Relaxed structures: Sn2O3

One point defect at a time was put into Sn2O3: O vacancy (site 1 of 3); Sn vacancy (3-fold site). The perfect cell has 30 atoms. Its lattice was held, and the atoms relaxed.

Sn2O3 (C2/m), relaxed in rVV10:
{"group": "C2/m", "cell": {"a": 14.538, "b": 3.282, "c": 7.757, "beta": 119.67}, "sites": [["O", "4i", 0.0111, 0.5, 0.2492], ["O", "4i", 0.1297, 0, 0.6398], ["O", "4i", 0.1817, 0, 0.0286], ["Sn", "4i", 0.1214, 0, 0.3482], ["Sn", "4i", 0.1471, 0.5, 0.8249]]}

A neutral O vacancy (site 1 of 3) in Sn2O3 (C2/m), 30-atom cell, relaxed in rVV10:
29
Lattice="-4.0338 0 6.6253 7.2661 -4.9224 0.2114 7.2661 4.9224 0.2114" pbc="T T T"
O 2.581 0.059 0.164
O 9.8 1.669 0.51
O 9.592 -1.533 0.801
Sn 4.465 -3.267 1.291
Sn 4.445 0.019 1.25
Sn 4.399 3.281 1.407
O 6.505 -3.287 1.717
O 6.491 -0.04 1.753
O 6.421 3.251 1.905
Sn 7.835 -1.659 2.28
Sn 0.387 -0.026 2.305
O 4.026 -1.621 2.536
O 3.937 1.595 2.59
Sn 7.588 1.598 2.631
O 11.265 0.054 2.812
O -0.662 -0.05 4.216
Sn 2.814 -1.665 4.404
Sn 2.85 1.623 4.509
O 6.497 1.563 4.532
Sn 10.116 -0.013 4.706
O 3.976 -3.289 5.21
O 3.996 -0.039 5.245
O 4.061 3.265 5.189
Sn 6.112 -3.194 5.56
Sn 6.074 3.289 5.713
Sn 5.972 -0.032 5.864
O 0.72 -1.649 6.521
O 0.707 1.73 6.628
O 7.913 -0.069 6.805

A neutral Sn vacancy (3-fold site) in Sn2O3 (C2/m), 30-atom cell, relaxed in rVV10:
29
Lattice="-4.0338 0 6.6253 7.2661 -4.9224 0.2114 7.2661 4.9224 0.2114" pbc="T T T"
O 2.531 0.02 0.347
O 9.798 1.621 0.559
O 9.822 -1.641 0.652
Sn 4.58 -3.278 1.266
Sn 4.58 -0.003 1.266
Sn 4.543 3.282 1.268
O 6.538 -3.341 1.716
O 6.538 0.059 1.716
O 6.587 3.282 1.964
O 3.994 -1.641 2.483
Sn 0.253 0.169 2.495
O 4.055 1.651 2.536
O 11.321 -0.011 2.747
Sn 7.519 1.472 2.707
Sn 2.863 1.67 4.323
Sn 2.895 -1.641 4.356
O -0.797 0.017 4.359
Sn 10.129 -0.029 4.535
O 6.351 -1.641 4.597
O 6.469 1.624 4.571
O 3.933 -3.334 5.158
O 3.933 0.052 5.158
O 3.979 3.282 5.196
Sn 5.986 -3.23 5.822
Sn 5.986 -0.051 5.822
Sn 6.006 3.282 5.824
O 0.708 -1.641 6.489
O 0.743 1.654 6.505
O 8.009 -0.013 6.717

A neutral Sn vacancy (3-fold site) in Sn2O3 (C2/m), 30-atom cell, relaxed in r2SCAN+D3(BJ):
29
Lattice="-4.2133 0 6.7066 7.3014 -4.8191 0.0387 7.3014 4.8191 0.0387" pbc="T T T"
O 2.59 0.018 0.239
O 9.891 1.589 0.278
O 9.873 -1.606 0.391
Sn 4.573 -3.218 1.144
Sn 4.573 0.005 1.144
Sn 4.545 3.213 1.167
O 6.475 -3.322 1.653
O 6.475 0.109 1.653
O 6.542 3.213 1.948
O 3.983 -1.606 2.344
O 11.325 -0.012 2.446
O 4.023 1.618 2.407
Sn 0.153 0.172 2.646
Sn 7.454 1.434 2.684
Sn 2.884 -1.606 4.113
Sn 10.143 -0.066 4.146
Sn 2.842 1.672 4.107
O -0.916 0.029 4.408
O 6.385 1.577 4.447
O 6.184 -1.606 4.475
O 3.846 -3.279 4.944
O 3.846 0.066 4.944
O 3.971 3.213 5.004
Sn 5.867 -3.163 5.684
Sn 5.867 -0.05 5.684
Sn 5.928 3.213 5.672
O 0.537 -1.606 6.507
O 0.537 1.638 6.53
O 7.839 -0.031 6.568
